Relaxed structures: Ga5AlP3As3

One point defect at a time was put into Ga5AlP3As3: P vacancy (site 1 of 3); As interstitial; F interstitial. The perfect cell has 24 atoms. Its lattice was held, and the atoms relaxed.

Ga5AlP3As3 (Pm), relaxed in r2SCAN:
{"group": "Pm", "cell": {"a": 6.811, "b": 3.933, "c": 9.631, "beta": 90.03}, "sites": [["Al", "1b", 0.5065, 0.5, 0.9969], ["As", "1b", 0.1672, 0.5, 0.917], ["As", "1b", 0.4994, 0.5, 0.2499], ["As", "1b", 0.8334, 0.5, 0.583], ["Ga", "1a", 0.3275, 0, 0.3367], ["Ga", "1a", 0.6611, 0, 0.669], ["Ga", "1a", 0.9946, 0, 0.0028], ["Ga", "1b", 0.1719, 0.5, 0.6641], ["Ga", "1b", 0.8386, 0.5, 0.3304], ["P", "1a", 0.3329, 0, 0.5837], ["P", "1a", 0.6669, 0, 0.9166], ["P", "1a", 0.9998, 0, 0.2501]]}

A neutral P vacancy (site 1 of 3) in Ga5AlP3As3 (Pm), 24-atom cell, relaxed in r2SCAN:
23
Lattice="-6.8114 3.9327 0.0016 6.8114 3.9327 -0.0016 0.0023 3.9327 -9.6306" pbc="T T T"
Al -3.386 5.941 -9.617
Ga -6.744 7.865 -9.612
Al -3.386 9.79 -9.617
P -0.012 7.865 -7.254
P -0.037 3.933 -7.18
As 3.287 5.788 -7.156
As -3.525 6.01 -7.155
Ga -1.181 5.918 -6.513
Ga -1.181 9.813 -6.513
Ga 2.248 7.865 -6.44
Ga 2.035 3.933 -5.917
As -1.138 5.871 -4.054
As 5.673 5.927 -4.055
P 2.261 7.865 -4.07
Ga 1.254 5.807 -3.438
Ga -5.558 5.991 -3.436
Ga -2.351 3.933 -3.183
Ga -1.952 7.865 -3.002
As 1.172 1.998 -0.927
As 1.172 5.868 -0.927
P -2.261 3.933 -0.806
P 4.569 3.933 -0.676
Ga -0.01 3.933 -0.009

A neutral P vacancy (site 1 of 3) in Ga5AlP3As3 (Pm), 24-atom cell, relaxed in PBEsol:
23
Lattice="-6.799 3.9263 0.0019 6.799 3.9263 -0.0019 0.0026 3.9263 -9.6128" pbc="T T T"
Al -3.378 5.936 -9.593
Ga -6.717 7.853 -9.596
Al -3.378 9.769 -9.593
P -0.035 3.926 -7.163
P -0.008 7.853 -7.243
As 3.262 5.755 -7.131
As -3.537 6.024 -7.129
Ga -1.187 5.911 -6.514
Ga -1.187 9.794 -6.514
Ga 2.251 7.853 -6.436
Ga 2.006 3.926 -5.843
As -1.133 5.859 -4.054
As 5.666 5.92 -4.056
P 2.254 7.853 -4.069
Ga 1.261 5.782 -3.449
Ga -5.538 5.996 -3.447
Ga -2.35 3.926 -3.181
Ga -1.95 7.853 -2.986
As 1.175 1.998 -0.94
As 1.175 5.854 -0.94
P -2.249 3.926 -0.809
P 4.569 3.926 -0.655
Ga -0.004 3.926 -0.009

A neutral As interstitial in Ga5AlP3As3 (Pm), 24-atom cell, relaxed in r2SCAN:
25
Lattice="-6.8114 3.9327 0.0016 6.8114 3.9327 -0.0016 0.0023 3.9327 -9.6306" pbc="T T T"
Ga -0.06 7.865 -9.599
Ga -6.528 7.865 -9.483
As 4.799 7.865 -9.158
As 3.378 5.833 -7.208
As -3.434 5.965 -7.207
P 0.016 7.865 -7.241
P 0.112 3.933 -7.143
Ga -1.077 5.884 -6.514
Ga -1.077 9.847 -6.514
Ga 2.262 7.865 -6.436
Ga 2.229 3.933 -6.277
As -1.063 5.851 -4.095
As 5.748 5.947 -4.097
P 2.302 7.865 -4.053
P 2.288 3.933 -4.01
Ga -2.199 7.865 -3.496
Ga -5.59 5.888 -3.268
Ga 1.222 5.91 -3.27
Ga -2.289 3.933 -3.227
P 3.624 3.933 -1.463
P -2.267 3.933 -0.851
As 1.106 1.976 -0.835
As 1.106 5.889 -0.835
Al -3.423 2.023 -0.045
Al -3.423 5.843 -0.045

A neutral As interstitial in Ga5AlP3As3 (Pm), 24-atom cell, relaxed in PBEsol:
25
Lattice="-6.799 3.9263 0.0019 6.799 3.9263 -0.0019 0.0026 3.9263 -9.6128" pbc="T T T"
Ga -0.049 7.853 -9.581
Ga -6.561 7.853 -9.489
As 4.743 7.853 -9.053
As 3.364 5.812 -7.202
As -3.435 5.967 -7.2
P 0.02 7.853 -7.232
P 0.101 3.926 -7.137
Ga -1.08 5.879 -6.515
Ga -1.08 9.826 -6.515
Ga 2.263 7.853 -6.435
Ga 2.21 3.926 -6.239
As -1.044 5.839 -4.096
As 5.755 5.939 -4.098
P 2.309 7.853 -4.057
P 2.32 3.926 -3.971
Ga -2.153 7.853 -3.444
Ga -5.562 5.88 -3.27
Ga 1.237 5.899 -3.272
Ga -2.274 3.926 -3.236
P 3.567 3.926 -1.44
P -2.242 3.926 -0.869
As 1.098 1.97 -0.844
As 1.098 5.883 -0.844
Al -3.417 2.044 -0.059
Al -3.417 5.808 -0.059

A neutral F interstitial in Ga5AlP3As3 (Pm), 24-atom cell, relaxed in r2SCAN:
25
Lattice="-6.8114 3.9327 0.0016 6.8114 3.9327 -0.0016 0.0023 3.9327 -9.6306" pbc="T T T"
Al 3.342 6.197 -9.588
Ga -0.208 7.865 -9.629
Al 3.342 9.534 -9.588
F 2.593 7.865 -9.008
P 0.022 3.933 -7.259
As -3.38 5.934 -7.156
As 3.431 5.864 -7.157
P 0.023 7.865 -7.225
Ga -1.063 5.898 -6.451
Ga -1.063 9.833 -6.451
Ga 2.274 7.865 -6.356
Ga 2.238 3.933 -6.346
P 2.273 3.933 -3.988
As -1.136 5.84 -4.036
As 5.675 5.958 -4.038
P 2.253 7.865 -3.989
Ga -2.245 7.865 -3.289
Ga -5.651 5.895 -3.228
Ga 1.16 5.903 -3.229
Ga -2.355 3.933 -3.047
P 4.721 3.933 -0.975
As 1.068 1.99 -0.831
As 1.068 5.875 -0.831
P -2.48 3.933 -0.692
Ga -6.787 3.933 -0.008

A neutral F interstitial in Ga5AlP3As3 (Pm), 24-atom cell, relaxed in PBEsol:
25
Lattice="-6.799 3.9263 0.0019 6.799 3.9263 -0.0019 0.0026 3.9263 -9.6128" pbc="T T T"
Al 3.349 6.175 -9.583
Ga -0.22 7.853 -9.611
Al 3.349 9.53 -9.583
F 2.587 7.853 -8.981
P 0.022 3.926 -7.248
P 0.029 7.853 -7.211
As -3.372 5.926 -7.141
As 3.427 5.853 -7.143
Ga -1.054 5.889 -6.443
Ga -1.054 9.816 -6.443
Ga 2.229 3.926 -6.333
Ga 2.274 7.853 -6.346
P 2.268 3.926 -3.978
As -1.137 5.823 -4.027
As 5.662 5.956 -4.029
P 2.248 7.853 -3.978
Ga -2.241 7.853 -3.295
Ga -5.64 5.885 -3.222
Ga 1.159 5.893 -3.224
Ga -2.356 3.926 -3.033
P 4.714 3.926 -0.98
As 1.064 1.995 -0.823
As 1.064 5.857 -0.823
P -2.493 3.926 -0.676
Ga -6.772 3.926 -0.011
